Relaxed structures: In

A uniaxial stress strained pure In along [111]. Positive strain is tensile. The atoms and the rest of the lattice relaxed, so that the only stress is the imposed one.

In (Im-3m), -2% uniaxial strain along [111], relaxed in PBE (GPAW):
{"group": "R-3m", "cell": {"a": 5.411, "c": 3.22}, "sites": [["In", "3a", 0, 0, 0]]}

In (Im-3m), -1% uniaxial strain along [111], relaxed in PBE (GPAW):
{"group": "R-3m", "cell": {"a": 5.387, "c": 3.253}, "sites": [["In", "3a", 0, 0, 0]]}

In (Im-3m), +1% uniaxial strain along [111], relaxed in PBE (GPAW):
{"group": "R-3m", "cell": {"a": 5.345, "c": 3.319}, "sites": [["In", "3a", 0, 0, 0]]}

In (Im-3m), +2% uniaxial strain along [111], relaxed in PBE (GPAW):
{"group": "R-3m", "cell": {"a": 5.317, "c": 3.352}, "sites": [["In", "3a", 0, 0, 0]]}

In (Im-3m), +2% uniaxial strain along [111], other dimensions held, relaxed in PBE (GPAW):
{"group": "R-3m", "cell": {"a": 5.366, "c": 3.352}, "sites": [["In", "3a", 0, 0, 0]]}
